Relaxed structures: PtNi3Al4

In PtNi3Al4, every Pt atom was replaced by Ru or Rh. Each began in the structure of PtNi3Al4, and the atoms and the lattice relaxed within its symmetry.

PtNi3Al4 (Im-3m), relaxed in LAK (VASP):
{"group": "Im-3m", "cell": {"a": 5.89}, "sites": [["Al", "8c", 0.25, 0.25, 0.25], ["Ni", "6b", 0, 0, 0.5], ["Pt", "2a", 0, 0, 0]]}

PtNi3Al4 (Im-3m), relaxed in rMS-RPBEl (VASP):
{"group": "Im-3m", "cell": {"a": 5.874}, "sites": [["Al", "8c", 0.25, 0.25, 0.25], ["Ni", "6b", 0, 0, 0.5], ["Pt", "2a", 0, 0, 0]]}

RuNi3Al4 (Im-3m), relaxed in r2SCAN (our DFT code):
{"group": "Im-3m", "cell": {"a": 5.795}, "sites": [["Al", "8c", 0.25, 0.25, 0.25], ["Ni", "6b", 0, 0, 0.5], ["Ru", "2a", 0, 0, 0]]}

RuNi3Al4 (Im-3m), relaxed in rMS-RPBEl (VASP):
{"group": "Im-3m", "cell": {"a": 5.823}, "sites": [["Al", "8c", 0.25, 0.25, 0.25], ["Ni", "6b", 0, 0, 0.5], ["Ru", "2a", 0, 0, 0]]}

RuNi3Al4 (Im-3m), relaxed in HSE06 (our DFT code):
{"group": "Im-3m", "cell": {"a": 5.789}, "sites": [["Al", "8c", 0.25, 0.25, 0.25], ["Ni", "6b", 0, 0, 0.5], ["Ru", "2a", 0, 0, 0]]}

RhNi3Al4 (Im-3m), relaxed in r2SCAN (our DFT code):
{"group": "Im-3m", "cell": {"a": 5.803}, "sites": [["Al", "8c", 0.25, 0.25, 0.25], ["Ni", "6b", 0, 0, 0.5], ["Rh", "2a", 0, 0, 0]]}

RhNi3Al4 (Im-3m), relaxed in LDA (GPAW):
{"group": "Im-3m", "cell": {"a": 5.75}, "sites": [["Al", "8c", 0.25, 0.25, 0.25], ["Ni", "6b", 0, 0, 0.5], ["Rh", "2a", 0, 0, 0]]}

RhNi3Al4 (Im-3m), relaxed in rMS-RPBEl (VASP):
{"group": "Im-3m", "cell": {"a": 5.831}, "sites": [["Al", "8c", 0.25, 0.25, 0.25], ["Ni", "6b", 0, 0, 0.5], ["Rh", "2a", 0, 0, 0]]}

RhNi3Al4 (Im-3m), relaxed in HSE06 (our DFT code):
{"group": "Im-3m", "cell": {"a": 5.799}, "sites": [["Al", "8c", 0.25, 0.25, 0.25], ["Ni", "6b", 0, 0, 0.5], ["Rh", "2a", 0, 0, 0]]}
